Zr3Ni2Cu (Cmmm)

This crystal was modelled from Zr3Co2Cu (Cmmm) by replacing Co by Ni.

How was it computed?
Structure relaxed by r2SCAN in the program VASP. Relaxed separately: PBEsol (VASP) and the machine-learned potential SevenNet-l3i5.

Computing times, on virtual CPUs of a shared Intel Xeon server
Method | k-points | One run
r2SCAN (VASP) | 9×9×12 | 3.3 min on 16 CPUs
PBEsol (VASP) | 9×9×12 | 2.5 min on 4 CPUs
SevenNet-l3i5 | n/a | under 1 s on 1 CPU
One run is the wall time to compute the 6-atom cell from scratch, at fixed geometry with those k-points, plus any analysis of its bands, orbitals and charges, which differs between methods.

A machine-learned potential finds that this structure, once disturbed, distorts and gains at least 15 meV per atom. The properties listed below are for a state with no moment on Ni. The density of states is a broadened average over interpolated bands, and can be 20% or more from the value at the Fermi level itself.

Where are the atoms?
The crystal is orthorhombic (Cmmm). Its primitive cell in POSCAR format:
Zr3Ni2Cu
1.0
2.2217 -6.967 0
2.2217 6.967 0
0 0 3.222
Ni Cu Zr
2 1 3
Direct
0.8481 0.1519 0.5
0.1519 0.8481 0.5
0.5 0.5 0.5
0 0 0
0.6707 0.3293 0
0.3293 0.6707 0

What does the calculation predict?
Property | r2SCAN | PBEsol | SevenNet-l3i5
Formation energy (eV/atom) | −0.256 | −0.280 | −0.271
Volume per atom (Å³) | 16.62 | 16.18 | 16.83
Density of states at E_F (states/eV per atom) | 1.04 | 1.15 | n/a

It has no band gap in r2SCAN, and the states at the Fermi level are mainly Zr d and Ni d.

What is known of its stability?
At 0 K, SevenNet-l3i5 finds it unstable, with imaginary vibration at the zone centre (down to 69i cm⁻¹).